Relaxed structures: TiTaCo5Pt

In TiTaCo5Pt, one Ta atom in 4 was replaced by V, Zr or Nb. All runs used one cell of 32 atoms, in which the atoms and the lattice relaxed.

TiTaCo5Pt (Pmm2), relaxed in r2SCAN+SOC:
{"group": "Pmm2", "cell": {"a": 3.604, "b": 3.657, "c": 7.31}, "sites": [["Co", "1b", 0, 0.5, 0.7531], ["Co", "1c", 0.5, 0, 0.2482], ["Co", "1c", 0.5, 0, 0.7533], ["Co", "1d", 0.5, 0.5, 0.5079], ["Co", "1d", 0.5, 0.5, 0.9919], ["Pt", "1b", 0, 0.5, 0.2456], ["Ta", "1a", 0, 0, 0.5131], ["Ti", "1a", 0, 0, 0.9869]]}

V substituting for Ta in TiTaCo5Pt (Pmm2), 1 in 4, relaxed in r2SCAN:
{"group": "Fmm2", "cell": {"a": 7.285, "b": 14.38, "c": 14.566}, "sites": [["Co", "8b", 0.25, 0.25, 0.1237], ["Co", "8c", 0, 0.1223, 0.1259], ["Co", "8c", 0, 0.1242, 0.3733], ["Co", "8c", 0, 0.1243, 0.8758], ["Co", "8c", 0, 0.1244, 0.6235], ["Co", "8d", 0.2438, 0, 0.1258], ["Co", "16e", 0.2441, 0.1231, 0.2459], ["Co", "16e", 0.2498, 0.1245, 0.0042], ["Pt", "8b", 0.25, 0.25, 0.3773], ["Pt", "8d", 0.2453, 0, 0.3752], ["Ta", "4a", 0, 0, 0.7436], ["Ta", "8c", 0, 0.2483, 0.7433], ["Ti", "4a", 0, 0, 0.0045], ["Ti", "4a", 0, 0, 0.5074], ["Ti", "8c", 0, 0.2497, 0.007], ["V", "4a", 0, 0, 0.2423]]}

V substituting for Ta in TiTaCo5Pt (Pmm2), 1 in 4, relaxed in PBEsol:
{"group": "Fmm2", "cell": {"a": 7.262, "b": 14.31, "c": 14.51}, "sites": [["Co", "8b", 0.25, 0.25, 0.1235], ["Co", "8c", 0, 0.1222, 0.1258], ["Co", "8c", 0, 0.1241, 0.3735], ["Co", "8c", 0, 0.1243, 0.8759], ["Co", "8c", 0, 0.1244, 0.6233], ["Co", "8d", 0.2435, 0, 0.1257], ["Co", "16e", 0.2439, 0.123, 0.2458], ["Co", "16e", 0.2498, 0.1244, 0.0044], ["Pt", "8b", 0.25, 0.25, 0.3774], ["Pt", "8d", 0.2453, 0, 0.3753], ["Ta", "4a", 0, 0, 0.7437], ["Ta", "8c", 0, 0.2483, 0.7434], ["Ti", "4a", 0, 0, 0.0044], ["Ti", "4a", 0, 0, 0.5073], ["Ti", "8c", 0, 0.2496, 0.0069], ["V", "4a", 0, 0, 0.2426]]}

Zr substituting for Ta in TiTaCo5Pt (Pmm2), 1 in 4, relaxed in r2SCAN:
{"group": "Fmm2", "cell": {"a": 7.339, "b": 14.461, "c": 14.657}, "sites": [["Co", "8b", 0.25, 0.25, 0.1232], ["Co", "8c", 0, 0.1255, 0.623], ["Co", "8c", 0, 0.1256, 0.8759], ["Co", "8c", 0, 0.126, 0.379], ["Co", "8c", 0, 0.127, 0.1212], ["Co", "8d", 0.2454, 0, 0.6214], ["Co", "16e", 0.2448, 0.1267, 0.7459], ["Co", "16e", 0.2498, 0.1254, 0.5043], ["Pt", "8b", 0.25, 0.25, 0.3774], ["Pt", "8d", 0.2473, 0, 0.8784], ["Ta", "4a", 0, 0, 0.7435], ["Ta", "8c", 0, 0.2488, 0.2436], ["Ti", "4a", 0, 0, 0.007], ["Ti", "4a", 0, 0, 0.5059], ["Ti", "8c", 0, 0.25, 0.5064], ["Zr", "4a", 0, 0, 0.2436]]}

Zr substituting for Ta in TiTaCo5Pt (Pmm2), 1 in 4, relaxed in PBEsol:
{"group": "Fmm2", "cell": {"a": 7.316, "b": 14.385, "c": 14.596}, "sites": [["Co", "8b", 0.25, 0.25, 0.123], ["Co", "8c", 0, 0.1255, 0.6229], ["Co", "8c", 0, 0.1256, 0.8761], ["Co", "8c", 0, 0.126, 0.379], ["Co", "8c", 0, 0.1269, 0.1211], ["Co", "8d", 0.2455, 0, 0.6212], ["Co", "16e", 0.2451, 0.1266, 0.7459], ["Co", "16e", 0.2499, 0.1254, 0.5045], ["Pt", "8b", 0.25, 0.25, 0.3776], ["Pt", "8d", 0.2477, 0, 0.8785], ["Ta", "4a", 0, 0, 0.7437], ["Ta", "8c", 0, 0.2488, 0.2437], ["Ti", "4a", 0, 0, 0.0068], ["Ti", "4a", 0, 0, 0.5059], ["Ti", "8c", 0, 0.2499, 0.5063], ["Zr", "4a", 0, 0, 0.2436]]}

Zr substituting for Ta in TiTaCo5Pt (Pmm2), 1 in 4, relaxed in r2SCAN+SOC:
{"group": "Fmm2", "cell": {"a": 7.338, "b": 14.451, "c": 14.655}, "sites": [["Co", "8b", 0.25, 0.25, 0.1233], ["Co", "8c", 0, 0.1255, 0.6231], ["Co", "8c", 0, 0.1256, 0.8759], ["Co", "8c", 0, 0.126, 0.3789], ["Co", "8c", 0, 0.127, 0.1212], ["Co", "8d", 0.2453, 0, 0.6214], ["Co", "16e", 0.2448, 0.1267, 0.7461], ["Co", "16e", 0.2498, 0.1254, 0.5041], ["Pt", "8b", 0.25, 0.25, 0.3774], ["Pt", "8d", 0.2473, 0, 0.8784], ["Ta", "4a", 0, 0, 0.7436], ["Ta", "8c", 0, 0.2488, 0.2436], ["Ti", "4a", 0, 0, 0.007], ["Ti", "4a", 0, 0, 0.5059], ["Ti", "8c", 0, 0.25, 0.5064], ["Zr", "4a", 0, 0, 0.2436]]}

Nb substituting for Ta in TiTaCo5Pt (Pmm2), 1 in 4, relaxed in r2SCAN:
{"group": "Fmm2", "cell": {"a": 7.319, "b": 14.424, "c": 14.624}, "sites": [["Co", "8b", 0.25, 0.25, 0.1234], ["Co", "8c", 0, 0.125, 0.376], ["Co", "8c", 0, 0.125, 0.1233], ["Co", "8c", 0, 0.125, 0.6233], ["Co", "8c", 0, 0.1251, 0.8759], ["Co", "8d", 0.2499, 0, 0.6234], ["Co", "16e", 0.25, 0.125, 0.746], ["Co", "16e", 0.25, 0.125, 0.5041], ["Nb", "4a", 0, 0, 0.243], ["Pt", "8b", 0.25, 0.25, 0.3773], ["Pt", "8d", 0.2499, 0, 0.8773], ["Ta", "4a", 0, 0, 0.7435], ["Ta", "8c", 0, 0.2499, 0.2435], ["Ti", "4a", 0, 0, 0.0065], ["Ti", "4a", 0, 0, 0.5063], ["Ti", "8c", 0, 0.2499, 0.5066]]}

Nb substituting for Ta in TiTaCo5Pt (Pmm2), 1 in 4, relaxed in PBEsol:
{"group": "Fmm2", "cell": {"a": 7.296, "b": 14.351, "c": 14.565}, "sites": [["Co", "8b", 0.25, 0.25, 0.1232], ["Co", "8c", 0, 0.1249, 0.1232], ["Co", "8c", 0, 0.1249, 0.376], ["Co", "8c", 0, 0.125, 0.6231], ["Co", "8c", 0, 0.125, 0.8761], ["Co", "8d", 0.2499, 0, 0.1232], ["Co", "16e", 0.2499, 0.125, 0.2459], ["Co", "16e", 0.25, 0.125, 0.0044], ["Nb", "4a", 0, 0, 0.2431], ["Pt", "8b", 0.25, 0.25, 0.3775], ["Pt", "8d", 0.25, 0, 0.3774], ["Ta", "4a", 0, 0, 0.7436], ["Ta", "8c", 0, 0.2499, 0.2436], ["Ti", "4a", 0, 0, 0.0063], ["Ti", "4a", 0, 0, 0.5062], ["Ti", "8c", 0, 0.25, 0.5065]]}
